Computed properties of NaSr2AsO (P4/mmm)

NaSr2AsO was modelled from LiSr2AsO (P4/mmm) by replacing Li by Na.

We optimised the atoms and lattice with plane-wave HSE06 in VASP, keeping the symmetry. For comparison we relaxed it with r2SCAN (VASP) and the machine-learned potential SevenNet-l3i5+D3(BJ).

Computing times, on virtual CPUs of a shared Intel Xeon server
Method | k-points | One run
HSE06 (VASP) | 5×5×5 | 4.8 min on 16 CPUs
r2SCAN (VASP) | 5×5×6 | 2.4 min on 1 CPU
r2SCAN+rVV10 (VASP) | 5×5×6 | 3.5 min on 1 CPU
rMS-RPBEl (VASP) | 5×5×6 | 74 s on 1 CPU
HSE12s (VASP) | 3×3×4 | 2.3 min on 6 CPUs
SevenNet-l3i5+D3(BJ) | n/a | under 1 s on 1 CPU
One run is the wall time to compute the 5-atom cell from scratch, at fixed geometry with those k-points, plus any analysis of its bands, orbitals and charges, which differs between methods. Semilocal runs correct the energies, forces and stresses of HSE06 (VASP) and HSE12s (VASP) for a coarse k-mesh, and a single run's time leaves them out.

data_NaSr2AsO
_symmetry_space_group_name_H-M 'P4/mmm'
_symmetry_Int_Tables_number 123
_cell_length_a 4.997
_cell_length_b 4.997
_cell_length_c 4.561
_cell_angle_alpha 90
_cell_angle_beta 90
_cell_angle_gamma 90
loop_
_atom_site_label
_atom_site_fract_x
_atom_site_fract_y
_atom_site_fract_z
Na1 0 0 0
O1 0 0 0.5
As1 0.5 0.5 0
Sr1 0 0.5 0.5

Na has 4 As at 3.53 and 2 O at 2.28 Å; Sr has 4 As at 3.38 and 2 O at 2.50 Å.

Property | HSE06 | r2SCAN | SevenNet-l3i5+D3(BJ)
Band gap (eV) | 1.20 | 0.90 | n/a
Formation energy (eV/atom) | −1.670 | −1.812 | −1.668
Volume per atom (Å³) | 22.77 | 22.76 | 22.40
Bulk modulus (GPa) | n/a | n/a | 49
Harmonic-mean electron mass (m_e) | n/a | 0.240 | n/a
Harmonic-mean hole mass (m_e) | n/a | 0.23 | n/a

In HSE06 the gap is direct; the valence edge is mainly As p; the conduction edge is mainly Sr d and Na s. LDA in the program GPAW disagrees on the band gap, giving 0.36 eV. PBEsol in the program Quantum ESPRESSO disagrees on the band gap, giving 0.47 eV.

At 0 K, PBEsol in the program Quantum ESPRESSO finds no imaginary vibration at the zone centre, though SevenNet-l3i5+D3(BJ) finds it unstable, with imaginary vibration in a supercell of 40 atoms (down to 51i cm⁻¹).